Relaxed structures: CoAu3In3Sn

In CoAu3In3Sn, the spins of the Co atoms were started parallel, alternating in sign from one plane of Co to the next, or absent. Indices refer to the conventional cell of the ordered crystal (Pmm2). The atoms, the lattice and the sizes of the moments relaxed in each state.

CoAu3In3Sn (Pmm2), spins alternating (001) planes, relaxed in PBEsol (VASP):
{"group": "Pmm2", "cell": {"a": 3.514, "b": 4.278, "c": 10.318}, "sites": [["Au", "1a", 0, 0, 0.4213], ["Au", "1c", 0.5, 0, 0.9145], ["Au", "1d", 0.5, 0.5, 0.0954], ["Co", "1b", 0, 0.5, 0.5742], ["In", "1a", 0, 0, 0.1487], ["In", "1b", 0, 0.5, 0.8297], ["In", "1c", 0.5, 0, 0.6443], ["Sn", "1d", 0.5, 0.5, 0.3719]]}

CoAu3In3Sn (Pmm2), spins alternating (010) planes, relaxed in PBEsol (VASP):
{"group": "Pmm2", "cell": {"a": 3.545, "b": 4.285, "c": 10.225}, "sites": [["Au", "1a", 0, 0, 0.4207], ["Au", "1c", 0.5, 0, 0.9144], ["Au", "1d", 0.5, 0.5, 0.0962], ["Co", "1b", 0, 0.5, 0.5738], ["In", "1a", 0, 0, 0.1481], ["In", "1b", 0, 0.5, 0.8299], ["In", "1c", 0.5, 0, 0.6436], ["Sn", "1d", 0.5, 0.5, 0.3733]]}

CoAu3In3Sn (Pmm2), spins alternating (100) planes, relaxed in PBEsol (VASP):
{"group": "Pmm2", "cell": {"a": 3.57, "b": 4.27, "c": 10.191}, "sites": [["Au", "1a", 0, 0, 0.4203], ["Au", "1c", 0.5, 0, 0.9143], ["Au", "1d", 0.5, 0.5, 0.0975], ["Co", "1b", 0, 0.5, 0.5724], ["In", "1a", 0, 0, 0.1471], ["In", "1b", 0, 0.5, 0.8299], ["In", "1c", 0.5, 0, 0.6431], ["Sn", "1d", 0.5, 0.5, 0.3755]]}

CoAu3In3Sn (Pmm2), no spin, relaxed in PBEsol (VASP):
{"group": "Pmm2", "cell": {"a": 3.531, "b": 4.259, "c": 10.313}, "sites": [["Au", "1a", 0, 0, 0.421], ["Au", "1c", 0.5, 0, 0.9142], ["Au", "1d", 0.5, 0.5, 0.0963], ["Co", "1b", 0, 0.5, 0.5739], ["In", "1a", 0, 0, 0.1494], ["In", "1b", 0, 0.5, 0.8277], ["In", "1c", 0.5, 0, 0.6435], ["Sn", "1d", 0.5, 0.5, 0.374]]}
